Crystal record: AuGaSn (I4mm)

This crystal was built from CuInSn (Fmm2; itself made from In by substitution) by replacing In by Ga, then replacing Cu by Au.

PBEsol: plane-wave DFT (VASP), gave the structure
PET-OMat-S: machine-learned potential, relaxed for itself

Computing times, on virtual CPUs of a shared server
Method | k-points | One run
PBEsol (VASP) | 12×12×12 | not given
SCAN (GPAW) | 12×12×12 | 14 min on 2 CPUs
PET-OMat-S | n/a | under 1 s on 1 CPU
One run is the wall time to compute the 3-atom cell from scratch, at fixed geometry with those k-points, plus any analysis of its bands, orbitals and charges, which differs between methods.

A machine-learned potential finds that this structure, once disturbed, distorts and gains at least 25 meV per atom. The density of states is a broadened average over interpolated bands, and can be 20% or more from the value at the Fermi level itself. The Fermi velocity is from interpolated bands, which at times puts it 10 to 20% too low.

The crystal is tetragonal, I4mm (No. 107), with a = 3.199 Å, c = 11.777 Å. Its sites are Au 2a (0, 0, 0.3192); Ga 2a (0, 0, 0.6865); Sn 2a (0, 0, 0.9943).

Method | Formation energy (eV/atom) | Volume per atom (Å³) | Density of states at E_F (states/eV per atom) | Mean Fermi velocity (10⁵ m/s)
PBEsol | −0.061 | 20.08 | 0.43 | 10.6
PET-OMat-S | −0.062 | 21.37 | n/a | n/a

It has no band gap in PBEsol.

At 0 K, PET-OMat-S finds almost no stiffness against one strain.